NbOBrI2 (C2)

The starting structure is a calculated one, made by putting other elements into a structure from the Materials Project or the Crystallography Open Database and relaxing it with the learned potential PET-OMat.

Structure relaxed by r2SCAN+D3(BJ) in our DFT code. Relaxed separately: rVV10 (our DFT code) and the machine-learned potential MACE-MPA-0+D3(BJ).

Computing times, on virtual CPUs of a shared AMD EPYC server
Method | k-points | One run
r2SCAN+D3(BJ) (our DFT code) | 7×7×7 | 2.7 min on 2 CPUs
r2SCAN+D3(BJ) (VASP) | 7×7×7 | not given
rVV10 (our DFT code) | 7×7×7 | 2.1 min on 2 CPUs
r2SCAN+rVV10 (our DFT code) | 7×7×7 | 90 s on 2 CPUs
HSE06+D3(BJ) (our DFT code) | 3×3×3 | 73 s on 2 CPUs
DD-r2SCANH (our DFT code) | 4×4×4 | 2 min on 4 CPUs
MACE-MPA-0+D3(BJ) | n/a | under 1 s on 1 CPU
One run is the wall time to compute the 10-atom cell from scratch, at fixed geometry with those k-points, plus any analysis of its bands, orbitals and charges, which differs between methods. One run of DD-r2SCANH (our DFT code) leaves out the run for its permittivity. Semilocal runs correct the energies, forces and stresses of HSE06+D3(BJ) (our DFT code) for a coarse k-mesh, and a single run's time leaves them out.

The formation energy's elemental references include the Br2 molecule and the I2 molecule.

data_NbOBrI2
_symmetry_space_group_name_H-M 'C2'
_symmetry_Int_Tables_number 5
_cell_length_a 14.467
_cell_length_b 3.907
_cell_length_c 12.208
_cell_angle_alpha 90
_cell_angle_beta 118.98
_cell_angle_gamma 90
loop_
_atom_site_label
_atom_site_fract_x
_atom_site_fract_y
_atom_site_fract_z
O1 0.1092 0.5473 0.1754
Br1 0.4045 0.5609 0.0473
Nb1 0.1159 0.0081 0.1854
I1 0.1052 0.0527 0.3965
I2 0.3239 0.0536 0.2754

Nb has 2 Br at 2.69 to 2.72, 2 I at 2.66 and 2 O at 1.80 to 2.11 Å.

At 0 K, rVV10 finds no imaginary vibration at the zone centre.

Method | Formation energy (eV/atom) | Bulk modulus (GPa) | Shear modulus (GPa)
r2SCAN+D3(BJ) | −1.519 | n/a | n/a
rVV10 | −1.529 | 21 | 12
MACE-MPA-0+D3(BJ) | −1.443 | 18 | 12